Monoclinic BaCoS2O8 from first principles

The starting structure is a calculated one, made by putting other elements into a structure from the Materials Project or the Crystallography Open Database and relaxing it with the learned potential PET-OMat.

Structure relaxed by r2SCAN in the program VASP. Also run on that structure: the hybrid HSE06 (VASP). Relaxed separately: PBEsol (VASP).

Computing times, on virtual CPUs of a shared Intel Xeon server
Method | k-points | One run
r2SCAN (VASP) | 6×6×4 | not given
PBEsol (VASP) | 6×6×4 | not given
TM (VASP) | 6×6×4 | not given
B3PW91 (VASP) | 4×4×2 | not given
HSE06 (VASP) | 4×4×2 | not given
PBEsol+DMFT (w2dynamics) | 8×8×4 | 11 min on 8 CPUs
One run is the wall time to compute the 12-atom cell from scratch, at fixed geometry with those k-points, plus any analysis of its bands, orbitals and charges, which differs between methods. DMFT's k-points and times are for primitive cells, which can have fewer atoms, and one run covers its bands and all the iterations of its loop.

The formation energy's elemental references include the S8 molecule. The spins were started parallel, and another order may lie lower. A review of the runs doubts the band gap from PBEsol (VASP), as the run may have ended in a false, metastable or unconverged electronic or spin state.

data_BaCoS2O8
_symmetry_space_group_name_H-M 'C2/m'
_symmetry_Int_Tables_number 12
_cell_length_a 8.201
_cell_length_b 5.233
_cell_length_c 7.747
_cell_angle_alpha 90
_cell_angle_beta 94.75
_cell_angle_gamma 90
loop_
_atom_site_label
_atom_site_fract_x
_atom_site_fract_y
_atom_site_fract_z
O1 0.2447 0 0.5712
O2 0.6837 0 0.1152
O3 0.0206 0.2691 0.3039
S1 0.6249 0 0.2915
Co1 0 0 0.5
Ba1 0 0 0

Property | r2SCAN | HSE06 | PBEsol
Band gap (eV) | 1.58 | 4.61 | 0.00
Formation energy (eV/atom) | −1.965 | n/a | −1.783
Spin moment per atom (μB) | 0.25 | 0.25 | 0.25
Volume per atom (Å³) | 13.81 | n/a | 13.65

In r2SCAN the valence edge is mainly Co d; the conduction edge is mainly Co d. In GPAW, PBEsol gives a band gap of 0.18 eV (while in VASP it gives 0.00 eV). mBJ in the program VASP has no result, as it failed a test of convergence. The Bethe-Salpeter method HSE06+BSE in the program VASP has no result, as its attraction between an electron and a hole came out nearly as large as the gap, or larger. Dynamical mean-field theory (PBEsol+DMFT in w2dynamics; U = 8.1 eV and J = 0.88 eV on Co d; a static U of 8 eV on O p and 3 eV on S p) describes the paramagnet at 600 K. Such results depend on U and J, and a gap is typically 0.6 eV off. The paramagnet is an insulator, whose states are 91% Co d just below the gap and 93% just above. It has a gap of about 5.6 eV and unscreened d moments of up to 2.9 μB.

At 0 K, the machine-learned potential PET-OMat-S finds no imaginary vibration in a supercell of 48 atoms.